Relaxed structures from a DFT study of C on O's site in Dy2O3 (Ia-3)

They can include metastable forms and reference structures, such as a clean host or a free molecule. Learned potentials proposed many of the starting structures, and made any amorphous part.

A periodic cell (CDy64O95, charge +3, atomic moments summing to 0.6 μB), relaxed in r2SCAN:
160
Lattice="-10.5989 -10.5989 0 -10.5989 0 -10.5989 0 -10.5989 -10.5989" pbc="T T T"
O -12.115 -11.977 -20.125
O -14.865 -14.416 -19.833
O -17.266 -16.941 -19.706
Dy -13.596 -15.896 -18.551
Dy -12.95 -10.591 -18.573
Dy -15.929 -13.248 -18.232
Dy -10.611 -7.934 -18.199
O -17.27 -14.85 -17.393
O -14.548 -11.659 -17.4
O -16.891 -19.693 -17.303
O -14.881 -17.373 -17.276
O -11.672 -12.125 -17.21
O -9.191 -9.516 -17.234
O -14.394 -14.516 -16.951
O -19.699 -17.258 -16.95
O -12.076 -9.269 -16.941
Dy -18.354 -18.783 -16.061
Dy -10.588 -10.681 -16.038
Dy -13.28 -18.212 -15.901
Dy -15.896 -15.868 -15.885
Dy -10.621 -15.899 -15.91
Dy -18.563 -13.576 -15.902
Dy -13.333 -12.963 -15.947
O -17.382 -17.225 -14.864
O -9.118 -11.968 -14.863
O -14.448 -9.235 -14.877
O -14.479 -19.824 -14.85
O -12.086 -14.425 -14.816
O -11.557 -6.833 -14.55
O -11.676 -17.37 -14.534
O -16.95 -14.375 -14.523
O -14.83 -12.114 -14.527
O -14.546 -16.943 -14.39
O -9.226 -14.871 -14.396
O -19.84 -14.846 -14.41
O -6.89 -9.482 -14.447
O -11.827 -11.378 -14.119
Dy -15.929 -18.531 -13.577
C -11.093 -10.295 -13.552
Dy -10.531 -13.338 -13.531
Dy -18.21 -15.859 -13.252
Dy -12.916 -5.29 -13.268
Dy -12.924 -15.894 -13.238
Dy -8.297 -10.709 -13.182
Dy -13.835 -10.611 -13.246
Dy -3.009 -10.595 -13.249
Dy -10.619 -18.542 -12.914
Dy -15.935 -13.27 -12.877
Dy -5.292 -13.271 -12.918
Dy -10.593 -7.809 -12.867
O -11.82 -9.793 -12.443
O -11.994 -20.147 -12.094
O -9.238 -16.942 -12.09
O -14.539 -14.847 -12.087
O -6.679 -11.668 -12.107
O -17.288 -11.629 -12.085
O -9.229 -6.304 -12.1
O -11.644 -14.416 -11.958
O -20.179 -12.096 -11.959
O -14.821 -9.095 -11.969
O -4.285 -9.098 -11.976
O -6.363 -6.769 -11.978
O -11.66 -3.834 -11.971
O -9.503 -12.187 -11.904
O -3.812 -11.976 -11.652
O -9.111 -9.202 -11.736
O -12.065 -6.77 -11.681
O -12.116 -17.267 -11.648
O -17.414 -14.508 -11.633
O -6.782 -14.549 -11.648
O -14.461 -11.972 -11.616
Dy -7.969 -18.213 -10.603
Dy -10.617 -15.921 -10.583
Dy -13.258 -13.593 -10.595
Dy -7.913 -12.973 -10.558
Dy -18.577 -12.896 -10.598
Dy -15.949 -10.606 -10.565
Dy -5.304 -10.597 -10.601
Dy -0.028 -10.587 -10.602
Dy -2.668 -8.281 -10.605
Dy -7.939 -7.599 -10.602
Dy -10.594 -5.272 -10.575
Dy -5.308 -5.295 -10.586
Dy -13.262 -2.992 -10.602
Dy -10.519 -10.659 -10.541
Dy -13.313 -8.261 -10.543
O -12.077 -11.959 -9.589
O -6.818 -9.228 -9.573
O -14.377 -6.681 -9.568
O -3.822 -6.668 -9.554
O -9.113 -14.543 -9.545
O -17.417 -9.227 -9.531
O -9.128 -3.917 -9.546
O -11.644 -9.11 -9.327
O -9.556 -17.408 -9.214
O -14.861 -14.395 -9.225
O -16.974 -12.082 -9.212
O -6.345 -12.088 -9.226
O -1.065 -9.097 -9.213
O -9.565 -6.796 -9.241
O -11.988 -14.85 -9.097
O -9.225 -11.654 -9.096
O -3.948 -9.554 -9.106
O -14.535 -9.541 -9.113
O -6.688 -6.346 -9.105
O -11.979 -4.262 -9.105
O -9.258 -1.021 -9.059
Dy -10.615 -13.267 -8.286
Dy -15.896 -7.931 -8.312
Dy -5.312 -7.942 -8.293
Dy -10.613 -2.664 -8.292
Dy -8.287 -15.887 -7.96
Dy -18.215 -10.622 -7.95
Dy -12.923 -10.611 -7.958
Dy -7.619 -10.585 -7.951
Dy -3.002 -5.305 -7.95
Dy -8.3 -5.305 -7.944
Dy -10.617 -7.945 -7.624
Dy -5.308 -2.663 -7.609
O -14.553 -11.629 -6.793
O -9.252 -9.546 -6.814
O -1.377 -6.366 -6.799
O -11.994 -6.342 -6.795
O -6.68 -4.263 -6.795
O -9.556 -14.395 -6.679
O -11.672 -12.098 -6.688
O -6.367 -9.1 -6.678
O -4.245 -6.817 -6.669
O -9.568 -3.798 -6.668
O -6.815 -11.967 -6.36
O -12.125 -9.223 -6.382
O -3.815 -3.928 -6.35
O -9.139 -6.668 -6.349
O -6.817 -1.374 -6.344
Dy -10.6 -15.867 -5.324
Dy -13.261 -12.908 -5.304
Dy -10.619 -10.599 -5.307
Dy -5.349 -10.588 -5.34
Dy -7.981 -8.287 -5.304
Dy -2.645 -7.633 -5.306
Dy -5.296 -5.307 -5.311
Dy -7.943 -3.012 -5.308
Dy -5.315 -0.038 -5.291
O -9.129 -11.967 -4.256
O -6.796 -6.68 -4.263
O -1.518 -3.941 -4.258
O -9.578 -9.099 -3.936
O -6.347 -3.819 -3.93
O -4.28 -1.494 -3.933
O -11.995 -11.644 -3.812
O -6.684 -9.561 -3.808
O -3.901 -6.364 -3.82
Dy -10.616 -13.242 -2.99
Dy -5.328 -7.928 -3.018
Dy -8.315 -10.593 -2.653
Dy -7.607 -5.321 -2.65
O -3.92 -4.276 -1.509
O -6.345 -6.816 -1.374
O -9.128 -9.226 -1.044
Dy -5.31 -5.302 -0.016

A periodic cell (CDy32O47, charge +4), relaxed in r2SCAN:
80
Lattice="0 0 -10.5989 0 10.5989 0 10.5989 0 0" pbc="T T T"
Dy 2.709 2.982 -10.585
Dy 10.589 5.314 -10.558
Dy 7.946 7.62 -10.575
Dy 2.707 8.272 -10.593
Dy 0.015 10.537 -10.59
Dy 5.338 10.571 -10.588
O 3.822 1.357 -9.567
O 6.82 3.909 -9.59
O 1.528 6.679 -9.595
O 9.126 9.216 -9.548
O 9.581 1.486 -9.239
O 6.347 6.774 -9.24
O 4.273 9.094 -9.218
O 6.703 1.025 -9.12
O 3.965 4.256 -9.145
O 9.247 6.338 -9.073
O 1.391 9.558 -9.091
O 1.132 3.835 -9.042
Dy 5.335 2.637 -8.346
Dy 0.015 7.955 -8.341
Dy 2.424 5.43 -8.112
Dy 7.6 5.291 -7.984
Dy 3.014 10.579 -7.964
Dy 8.263 10.559 -7.981
Dy 10.534 2.574 -7.647
Dy 5.323 7.933 -7.62
O 9.231 4.227 -6.776
O 3.956 6.331 -6.775
O 6.69 9.531 -6.788
O 1.42 1.116 -6.704
O 4.357 1.467 -6.703
O 6.326 3.785 -6.698
O 1.11 6.741 -6.743
O 9.589 9.02 -6.665
O 9.104 1.311 -6.357
O 6.838 6.655 -6.353
O 3.809 9.214 -6.349
O 1.015 3.603 -5.48
Dy 7.829 2.912 -5.413
Dy 10.428 5.624 -5.444
Dy 10.558 10.454 -5.416
Dy 2.914 2.237 -5.347
Dy 5.348 5.325 -5.292
Dy 2.69 7.61 -5.293
Dy 7.901 8.286 -5.282
Dy 5.33 10.525 -5.308
C 0.423 2.992 -4.503
O 6.766 1.341 -4.27
O 3.846 3.924 -4.319
O 9.032 6.663 -4.185
O 1.514 9.32 -4.237
O 9.905 3.552 -4.095
O 1.298 6.359 -3.868
O 4.241 6.777 -3.922
O 6.346 9.08 -3.919
O 3.842 1.054 -3.823
O 6.809 4.19 -3.824
O 9.258 9.564 -3.831
Dy 5.337 2.647 -2.98
Dy 0.005 7.969 -2.936
Dy 2.959 5.291 -2.667
Dy 8.242 5.351 -2.56
Dy 2.427 10.471 -2.553
Dy 7.615 10.576 -2.649
Dy 5.319 7.916 -2.308
Dy 0.006 2.626 -2.051
O 9.245 1.009 -1.475
O 6.696 6.334 -1.503
O 3.972 9.516 -1.489
O 6.352 1.476 -1.388
O 4.244 3.798 -1.41
O 1.371 4.241 -1.407
O 9.568 6.785 -1.331
O 1.093 9.073 -1.349
O 1.524 1.345 -1.132
O 9.128 3.905 -1.077
O 3.807 6.641 -1.064
O 6.814 9.208 -1.052
Dy 7.922 2.274 -0.004
Dy 5.32 5.283 -0.031

A periodic cell (CDy32O47, charge +4), relaxed in HSE06:
80
Lattice="0 0 -10.5989 0 10.5989 0 10.5989 0 0" pbc="T T T"
Dy 0.019 5.307 -10.554
Dy 2.685 8.253 -10.577
Dy 5.291 -0.001 -10.547
Dy 7.891 2.386 -10.545
Dy 0.119 10.578 -10.506
O 3.787 1.376 -9.573
O 6.833 3.946 -9.577
O 1.497 6.683 -9.556
O 9.145 9.26 -9.581
O 9.562 1.521 -9.329
O 1.073 3.79 -9.241
O 6.363 6.805 -9.241
O 4.244 9.117 -9.227
O 6.679 1.076 -9.113
O 3.944 4.266 -9.122
O 9.239 6.35 -9.101
O 1.375 9.588 -9.058
Dy 5.321 2.694 -8.321
Dy 0.005 7.921 -8.302
Dy 3.019 0.007 -7.964
Dy 8.269 0.009 -7.992
Dy 2.339 5.322 -7.967
Dy 7.626 5.306 -7.962
Dy 5.288 7.94 -7.65
Dy 0.007 2.688 -7.629
O 9.234 4.246 -6.811
O 3.95 6.349 -6.8
O 6.657 9.561 -6.824
O 1.432 1.107 -6.692
O 4.323 1.516 -6.726
O 6.361 3.807 -6.683
O 1.068 6.835 -6.682
O 9.536 9.071 -6.641
O 9.151 1.328 -6.369
O 1.497 3.958 -6.361
O 6.824 6.685 -6.372
O 3.789 9.244 -6.364
Dy 2.86 2.44 -5.486
Dy 0.079 10.5 -5.528
Dy 0.005 5.349 -5.361
Dy 7.873 8.227 -5.384
Dy 5.274 10.584 -5.354
Dy 7.96 2.965 -5.325
Dy 5.342 5.326 -5.311
Dy 2.683 7.616 -5.319
O 6.716 1.367 -4.273
O 3.85 3.975 -4.28
O 9.133 6.795 -4.219
O 1.477 9.276 -4.245
O 9.654 3.791 -3.984
O 6.378 9.091 -3.952
O 3.753 1.132 -3.877
O 4.286 6.821 -3.942
O 6.721 4.244 -3.82
O 1.401 6.336 -3.812
O 9.401 9.904 -3.522
C 9.954 0.394 -3.049
Dy 5.285 2.704 -3.014
Dy 0.117 7.837 -2.929
Dy 3.044 5.331 -2.663
Dy 8.305 5.321 -2.673
Dy 2.4 10.509 -2.594
Dy 7.304 10.582 -2.639
Dy 0.072 2.868 -2.303
Dy 5.316 7.893 -2.301
O 9.409 0.808 -1.945
O 1.409 4.334 -1.5
O 6.712 6.33 -1.509
O 3.969 9.556 -1.512
O 6.382 1.515 -1.371
O 4.277 3.82 -1.388
O 9.587 6.759 -1.365
O 1.079 9.094 -1.335
O 1.481 1.411 -1.209
O 9.164 3.831 -1.108
O 3.829 6.688 -1.048
O 6.764 9.219 -1.022
Dy 2.683 3.005 -0.019
Dy 5.311 5.321 -0.007
Dy 7.97 7.612 -0.003

A periodic cell (CDy32O47, charge +3, net moment 1 μB), relaxed in HSE06:
80
Lattice="0 0 -10.5989 0 10.5989 0 10.5989 0 0" pbc="T T T"
Dy 5.282 0.015 -10.582
Dy 7.91 2.366 -10.566
Dy 0.024 5.312 -10.577
Dy 2.7 8.251 -10.567
Dy 0.094 10.569 -10.56
O 3.794 1.388 -9.562
O 6.844 3.938 -9.584
O 1.5 6.678 -9.552
O 9.134 9.251 -9.576
O 9.57 1.509 -9.326
O 1.069 3.799 -9.242
O 6.363 6.806 -9.246
O 4.264 9.138 -9.223
O 6.682 1.071 -9.127
O 3.954 4.27 -9.121
O 9.242 6.353 -9.112
O 1.375 9.589 -9.067
Dy 5.327 2.688 -8.324
Dy 0.008 7.935 -8.303
Dy 3.006 0.01 -7.965
Dy 8.271 0.009 -7.994
Dy 2.338 5.318 -7.968
Dy 7.63 5.31 -7.966
Dy 0.006 2.681 -7.632
Dy 5.298 7.952 -7.646
O 9.236 4.249 -6.814
O 3.958 6.35 -6.81
O 6.657 9.572 -6.811
O 1.418 1.107 -6.671
O 4.319 1.521 -6.718
O 6.363 3.816 -6.686
O 1.065 6.825 -6.689
O 9.538 9.084 -6.637
O 9.128 1.346 -6.389
O 1.496 3.957 -6.362
O 6.835 6.697 -6.369
O 3.792 9.242 -6.373
Dy 2.847 2.433 -5.478
Dy 0.031 10.534 -5.459
Dy 0.006 5.35 -5.351
Dy 7.89 8.251 -5.362
Dy 7.958 2.969 -5.323
Dy 5.345 5.334 -5.31
Dy 2.675 7.614 -5.323
Dy 5.262 10.579 -5.333
O 6.705 1.376 -4.284
O 3.844 3.982 -4.285
O 1.495 9.25 -4.284
O 9.124 6.773 -4.231
O 9.641 3.798 -3.98
O 3.726 1.128 -3.865
O 4.285 6.826 -3.944
O 6.38 9.104 -3.947
O 6.712 4.245 -3.817
O 1.392 6.346 -3.817
O 9.399 9.848 -3.537
C 10.133 0.307 -2.959
Dy 5.274 2.695 -3.017
Dy 0.09 7.885 -2.944
Dy 7.389 0.008 -2.66
Dy 3.029 5.336 -2.664
Dy 8.307 5.321 -2.675
Dy 2.31 10.509 -2.6
Dy 0.035 2.803 -2.31
Dy 5.31 7.923 -2.305
O 9.409 0.823 -1.879
O 1.398 4.307 -1.519
O 6.706 6.343 -1.518
O 3.943 9.562 -1.515
O 6.386 1.525 -1.386
O 4.273 3.821 -1.392
O 9.575 6.767 -1.375
O 1.108 9.018 -1.303
O 1.501 1.414 -1.146
O 9.158 3.842 -1.107
O 3.835 6.681 -1.049
O 6.77 9.238 -1.038
Dy 2.675 3.008 -0.02
Dy 5.319 5.315 -0.018
Dy 7.966 7.619 -0.014

A periodic cell (CDy32O47, charge +2, net moment 2 μB), relaxed in HSE06:
80
Lattice="0 0 -10.5989 0 10.5989 0 10.5989 0 0" pbc="T T T"
Dy 7.913 2.294 -10.584
Dy 2.684 3.006 -10.585
Dy 0.005 5.34 -10.565
Dy 5.297 5.303 -10.589
Dy 7.939 7.629 -10.571
Dy 2.66 8.267 -10.57
Dy 5.304 10.595 -10.588
Dy 10.592 10.556 -10.566
O 3.794 1.369 -9.563
O 6.805 3.932 -9.558
O 9.108 9.219 -9.551
O 1.488 6.681 -9.548
O 9.562 1.502 -9.245
O 1.038 3.798 -9.242
O 6.344 6.795 -9.223
O 4.257 9.1 -9.225
O 6.661 1.045 -9.112
O 3.935 4.258 -9.113
O 9.229 6.347 -9.078
O 1.371 9.553 -9.084
Dy 5.296 2.65 -8.312
Dy 10.597 7.955 -8.289
Dy 2.347 5.324 -7.977
Dy 8.249 10.578 -7.975
Dy 2.989 -0.001 -7.95
Dy 7.614 5.301 -7.948
Dy 0.002 2.644 -7.605
Dy 5.299 7.95 -7.607
O 1.382 1.04 -6.756
O 3.935 6.354 -6.772
O 6.656 9.55 -6.773
O 4.27 1.512 -6.682
O 6.323 3.791 -6.681
O 9.223 4.244 -6.744
O 1.062 6.834 -6.667
O 9.528 9.08 -6.669
O 9.04 1.334 -6.419
O 1.54 3.984 -6.413
O 6.806 6.664 -6.348
O 3.793 9.235 -6.348
Dy 2.713 2.394 -5.393
Dy 7.864 2.919 -5.396
Dy 0.064 5.38 -5.39
Dy 10.528 10.543 -5.381
Dy 5.321 5.325 -5.292
Dy 2.672 7.642 -5.286
Dy 7.923 8.267 -5.288
Dy 5.27 10.581 -5.293
C 0.258 2.341 -4.382
O 6.754 1.352 -4.262
O 3.84 3.953 -4.265
O 9.102 6.575 -4.243
O 1.492 9.335 -4.239
O 9.983 3.321 -4.15
O 4.261 6.807 -3.921
O 6.331 9.096 -3.921
O 3.794 1.1 -3.822
O 6.79 4.205 -3.82
O 1.369 6.367 -3.814
O 9.222 9.528 -3.811
Dy 5.295 2.65 -2.996
Dy 10.596 7.952 -2.976
Dy 2.991 5.308 -2.648
Dy 8.22 5.376 -2.578
Dy 2.386 10.514 -2.571
Dy 7.605 10.591 -2.649
Dy 5.301 7.947 -2.303
Dy 0 2.646 -2.016
O 9.216 1.014 -1.452
O 1.378 4.286 -1.455
O 6.67 6.351 -1.499
O 3.934 9.541 -1.495
O 6.329 1.49 -1.381
O 4.265 3.812 -1.381
O 9.536 6.822 -1.355
O 1.062 9.072 -1.353
O 1.519 1.353 -1.095
O 9.079 3.944 -1.09
O 3.806 6.67 -1.04
O 6.794 9.227 -1.041

A periodic cell (CDy32O47, charge +1, net moment 1 μB), relaxed in HSE06:
80
Lattice="0 0 -10.5989 0 10.5989 0 10.5989 0 0" pbc="T T T"
Dy 7.94 2.292 -10.582
Dy 2.679 2.996 -10.577
Dy 0.005 5.313 -10.559
Dy 7.964 7.6 -10.597
Dy 2.661 8.261 -10.579
Dy 0.015 10.569 -10.575
Dy 5.293 10.597 -10.596
O 1.486 6.684 -9.553
O 9.141 9.194 -9.591
O 3.795 1.364 -9.546
O 6.816 3.92 -9.54
O 9.579 1.489 -9.249
O 1.044 3.786 -9.224
O 6.356 6.788 -9.233
O 4.254 9.1 -9.224
O 6.644 1.04 -9.125
O 3.956 4.256 -9.119
O 9.236 6.349 -9.076
O 1.384 9.549 -9.086
Dy 5.303 2.648 -8.282
Dy 0.006 7.96 -8.268
Dy 2.36 5.326 -7.987
Dy 8.228 10.536 -8.023
Dy 2.981 0.003 -7.932
Dy 7.624 5.295 -7.937
Dy 5.301 7.941 -7.613
Dy 10.595 2.631 -7.547
O 9.243 4.259 -6.754
O 3.938 6.361 -6.77
O 6.647 9.535 -6.78
O 1.369 1.011 -6.734
O 4.23 1.535 -6.653
O 6.358 3.783 -6.661
O 1.067 6.819 -6.66
O 9.538 9.115 -6.657
O 8.913 1.3 -6.522
O 1.603 3.996 -6.436
O 6.803 6.661 -6.345
O 3.806 9.238 -6.344
Dy 7.955 2.917 -5.356
Dy 0.09 5.32 -5.36
Dy 5.281 0.004 -5.296
Dy 10.454 0.081 -5.332
Dy 2.629 2.381 -5.333
Dy 5.321 5.301 -5.29
Dy 2.659 7.654 -5.284
Dy 7.94 8.27 -5.293
C 0.049 2.475 -4.489
O 6.776 1.356 -4.251
O 3.821 3.94 -4.257
O 9.127 6.595 -4.266
O 1.461 9.353 -4.261
O 9.803 3.528 -3.982
O 4.261 6.804 -3.925
O 6.331 9.101 -3.925
O 3.82 1.086 -3.814
O 6.753 4.213 -3.813
O 1.385 6.37 -3.808
O 9.203 9.537 -3.801
Dy 5.3 2.649 -3.002
Dy 0 7.96 -3.001
Dy 2.996 5.306 -2.643
Dy 8.282 5.315 -2.625
Dy 2.382 10.508 -2.595
Dy 7.602 10.593 -2.638
Dy 5.321 7.929 -2.31
Dy 0.025 2.639 -2.081
O 9.228 1.01 -1.459
O 6.705 6.323 -1.526
O 3.94 9.526 -1.507
O 6.332 1.491 -1.376
O 4.268 3.801 -1.379
O 1.393 4.283 -1.445
O 9.56 6.796 -1.377
O 1.071 9.066 -1.364
O 1.549 1.343 -1.109
O 9.087 3.936 -1.059
O 3.83 6.66 -1.033
O 6.794 9.216 -1.033
Dy 5.329 5.28 -0.006

A periodic cell (CDy32O47, net moment 2 μB), relaxed in HSE06:
80
Lattice="0 0 -10.5989 0 10.5989 0 10.5989 0 0" pbc="T T T"
Dy 7.933 2.298 -10.585
Dy 10.594 5.315 -10.586
O 3.797 1.369 -9.567
O 6.793 3.93 -9.553
O 1.492 6.679 -9.561
O 9.104 9.225 -9.568
O 9.556 1.496 -9.225
O 1.038 3.803 -9.229
O 6.344 6.786 -9.231
O 4.257 9.091 -9.242
O 6.664 1.035 -9.114
O 3.925 4.253 -9.104
O 9.223 6.348 -9.095
O 1.37 9.551 -9.103
Dy 5.31 2.65 -8.307
Dy 10.598 7.942 -8.296
Dy 2.311 5.315 -7.962
Dy 3 10.587 -7.958
Dy 8.273 10.587 -7.967
Dy 7.617 5.286 -7.947
Dy 0.01 2.636 -7.604
Dy 5.298 7.939 -7.618
O 1.394 1.042 -6.801
O 9.239 4.241 -6.786
O 3.933 6.336 -6.795
O 6.668 9.536 -6.806
O 4.315 1.457 -6.712
O 6.351 3.787 -6.666
O 1.044 6.803 -6.667
O 9.519 9.066 -6.695
O 9.094 1.345 -6.37
O 1.523 3.945 -6.375
O 6.801 6.659 -6.358
O 3.805 9.216 -6.352
Dy 2.761 2.379 -5.388
Dy 10.573 10.524 -5.364
Dy 7.97 2.973 -5.29
Dy 0.017 5.28 -5.287
Dy 5.324 5.307 -5.295
Dy 2.658 7.606 -5.3
Dy 7.937 8.265 -5.301
Dy 5.308 10.581 -5.302
O 6.806 1.359 -4.254
O 3.839 3.946 -4.263
O 9.109 6.659 -4.262
O 1.507 9.247 -4.263
C 0.96 1.624 -3.995
O 9.546 3.817 -3.899
O 4.259 6.796 -3.929
O 6.345 9.086 -3.929
O 3.941 1.047 -3.828
O 6.682 4.248 -3.801
O 1.378 6.348 -3.803
O 9.218 9.517 -3.822
Dy 5.309 2.643 -2.992
Dy 0.006 7.95 -2.992
Dy 2.328 0.006 -2.652
Dy 2.988 5.289 -2.652
Dy 8.283 5.314 -2.653
Dy 7.626 10.592 -2.656
Dy 5.294 7.947 -2.311
Dy 10.531 2.698 -2.22
O 9.195 1.04 -1.453
O 1.364 4.29 -1.468
O 6.662 6.348 -1.502
O 3.918 9.56 -1.512
O 6.337 1.492 -1.374
O 4.252 3.796 -1.376
O 9.551 6.809 -1.371
O 1.05 9.107 -1.377
O 1.487 1.385 -1.07
O 9.069 3.949 -1.016
O 3.796 6.667 -1.048
O 6.793 9.226 -1.05
Dy 0 0 -0.004
Dy 2.645 2.995 -0.003
Dy 5.297 5.298 -0.005
Dy 7.941 7.609 -0.001
Dy 2.647 8.288 -0.009
Dy 5.294 10.597 -0.012

A periodic cell (CDy32O47, charge -1, net moment 1 μB), relaxed in HSE06:
80
Lattice="0 0 -10.5989 0 10.5989 0 10.5989 0 0" pbc="T T T"
Dy 7.936 2.304 -10.592
Dy 2.642 2.999 -10.593
Dy 10.585 5.318 -10.59
O 3.808 1.372 -9.566
O 1.495 6.68 -9.563
O 9.097 9.224 -9.562
O 6.782 3.929 -9.545
O 4.261 9.084 -9.254
O 9.546 1.5 -9.228
O 1.032 3.813 -9.229
O 6.342 6.787 -9.231
O 6.664 1.032 -9.114
O 3.927 4.254 -9.098
O 9.217 6.354 -9.089
O 1.375 9.54 -9.113
Dy 5.307 2.641 -8.296
Dy 0.001 7.948 -8.29
Dy 2.305 5.311 -7.96
Dy 3.005 10.586 -7.967
Dy 8.288 10.592 -7.953
Dy 7.612 5.287 -7.944
Dy 0.005 2.641 -7.615
Dy 5.297 7.941 -7.618
O 1.385 1.047 -6.886
O 9.234 4.25 -6.783
O 3.937 6.331 -6.806
O 6.671 9.536 -6.814
O 4.312 1.441 -6.708
O 6.354 3.785 -6.664
O 1.041 6.789 -6.666
O 9.528 9.07 -6.702
O 9.098 1.36 -6.366
O 1.513 3.939 -6.382
O 6.803 6.664 -6.357
O 3.804 9.208 -6.352
Dy 2.699 2.334 -5.351
Dy 7.975 2.976 -5.283
Dy 0.023 5.254 -5.269
Dy 5.317 5.296 -5.3
Dy 2.653 7.592 -5.302
Dy 7.964 8.278 -5.309
Dy 0.038 10.59 -5.319
Dy 5.311 10.583 -5.304
O 6.818 1.359 -4.256
O 3.848 3.937 -4.271
O 9.114 6.662 -4.266
O 1.504 9.186 -4.265
C 1.024 1.601 -3.956
O 9.512 3.835 -3.887
O 4.259 6.788 -3.933
O 6.352 9.082 -3.934
O 3.985 1.028 -3.813
O 6.674 4.256 -3.8
O 1.38 6.326 -3.799
O 9.223 9.52 -3.819
Dy 5.308 2.639 -3.001
Dy 0.008 7.952 -3.001
Dy 2.28 0.07 -2.705
Dy 2.986 5.262 -2.661
Dy 7.637 10.592 -2.66
Dy 8.279 5.317 -2.648
Dy 5.281 7.957 -2.318
Dy 10.577 2.68 -2.236
O 6.65 6.357 -1.498
O 3.911 9.564 -1.522
O 9.191 1.039 -1.448
O 6.341 1.495 -1.378
O 4.259 3.788 -1.372
O 1.373 4.304 -1.444
O 9.545 6.819 -1.369
O 1.033 9.115 -1.386
O 3.789 6.661 -1.056
O 6.792 9.229 -1.054
O 1.483 1.384 -0.997
O 9.035 3.983 -0.996
Dy 5.287 0.001 -0.029
Dy 5.292 5.299 -0.005
Dy 7.939 7.614 -0.003
Dy 2.637 8.299 -0.034
Dy 10.597 10.598 -0.006

A periodic cell (CDy32O47, charge -2), relaxed in HSE06:
80
Lattice="0 0 -10.5989 0 10.5989 0 10.5989 0 0" pbc="T T T"
Dy 2.631 2.996 -10.592
O 3.819 1.374 -9.567
O 1.492 6.677 -9.573
O 9.1 9.217 -9.57
O 6.787 3.928 -9.539
O 9.55 1.504 -9.231
O 1.025 3.814 -9.23
O 6.343 6.785 -9.225
O 4.269 9.079 -9.247
O 6.67 1.036 -9.113
O 3.931 4.254 -9.094
O 9.22 6.346 -9.09
O 1.382 9.529 -9.116
Dy 5.306 2.634 -8.289
Dy 0.001 7.951 -8.288
Dy 2.305 5.314 -7.967
Dy 3.011 10.591 -7.964
Dy 8.293 10.586 -7.955
Dy 7.616 5.288 -7.937
Dy 0.008 2.636 -7.601
Dy 5.301 7.942 -7.61
O 1.381 1.032 -6.926
O 9.236 4.258 -6.775
O 3.937 6.334 -6.81
O 6.668 9.537 -6.817
O 4.314 1.433 -6.711
O 6.359 3.786 -6.661
O 1.041 6.791 -6.666
O 9.516 9.066 -6.714
O 9.056 1.371 -6.399
O 1.525 3.96 -6.409
O 6.802 6.661 -6.351
O 3.805 9.204 -6.35
Dy 0.044 0.063 -5.282
Dy 2.637 2.326 -5.321
Dy 7.985 2.981 -5.275
Dy 0.036 5.232 -5.256
Dy 5.306 5.288 -5.3
Dy 2.644 7.596 -5.298
Dy 7.976 8.286 -5.314
Dy 5.306 10.591 -5.303
O 6.823 1.364 -4.256
O 3.844 3.937 -4.264
O 9.121 6.671 -4.274
O 1.5 9.179 -4.269
C 1.025 1.589 -3.977
O 9.468 3.885 -3.872
O 4.258 6.79 -3.932
O 6.351 9.08 -3.935
O 4.008 1.011 -3.801
O 6.658 4.264 -3.795
O 1.384 6.324 -3.794
O 9.21 9.518 -3.812
Dy 5.301 2.636 -3.005
Dy 0.01 7.964 -3.014
Dy 2.265 0.087 -2.716
Dy 2.987 5.252 -2.661
Dy 7.635 10.594 -2.662
Dy 8.276 5.327 -2.647
Dy 0.009 2.645 -2.315
Dy 5.281 7.959 -2.317
O 9.194 1.034 -1.457
O 1.377 4.298 -1.454
O 6.643 6.362 -1.488
O 3.941 9.544 -1.492
O 6.343 1.498 -1.377
O 4.264 3.782 -1.365
O 9.545 6.823 -1.372
O 1.027 9.105 -1.383
O 3.788 6.652 -1.051
O 6.806 9.227 -1.051
O 9.024 3.99 -0.993
O 1.492 1.374 -0.948
Dy 0.005 0.004 -0.009
Dy 5.293 0 -0.026
Dy 7.952 2.307 -0.002
Dy 5.293 5.293 -0.002
Dy 10.583 5.301 -0.006
Dy 7.945 7.609 0.001
Dy 2.638 8.303 -0.038
